Relaxed structures: TiO2

A uniaxial stress strained TiO2 along [001]. Positive strain is tensile. The atoms and the rest of the lattice relaxed, so that the only stress is the imposed one.

TiO2 (I41/amd), -2.4% uniaxial strain along [001], relaxed in PBEsol (Quantum ESPRESSO):
{"group": "I4_1/amd", "origin": 2, "cell": {"a": 3.799, "c": 9.323}, "sites": [["O", "8e", 0, 0.25, 0.1642], ["Ti", "4b", 0, 0.25, 0.375]]}

TiO2 (I41/amd), -1.2% uniaxial strain along [001], relaxed in PBEsol (Quantum ESPRESSO):
{"group": "I4_1/amd", "origin": 2, "cell": {"a": 3.786, "c": 9.438}, "sites": [["O", "8e", 0, 0.25, 0.1658], ["Ti", "4b", 0, 0.25, 0.375]]}

TiO2 (I41/amd), +1.2% uniaxial strain along [001], relaxed in PBEsol (Quantum ESPRESSO):
{"group": "I4_1/amd", "origin": 2, "cell": {"a": 3.76, "c": 9.667}, "sites": [["O", "8e", 0, 0.25, 0.1689], ["Ti", "4b", 0, 0.25, 0.375]]}

TiO2 (I41/amd), +2.4% uniaxial strain along [001], relaxed in PBEsol (Quantum ESPRESSO):
{"group": "I4_1/amd", "origin": 2, "cell": {"a": 3.746, "c": 9.781}, "sites": [["O", "8e", 0, 0.25, 0.1703], ["Ti", "4b", 0, 0.25, 0.375]]}

TiO2 (I41/amd), +2.4% uniaxial strain along [001], other dimensions held, relaxed in PBEsol (Quantum ESPRESSO):
{"group": "I4_1/amd", "origin": 2, "cell": {"a": 3.773, "c": 9.781}, "sites": [["O", "8e", 0, 0.25, 0.1702], ["Ti", "4b", 0, 0.25, 0.375]]}
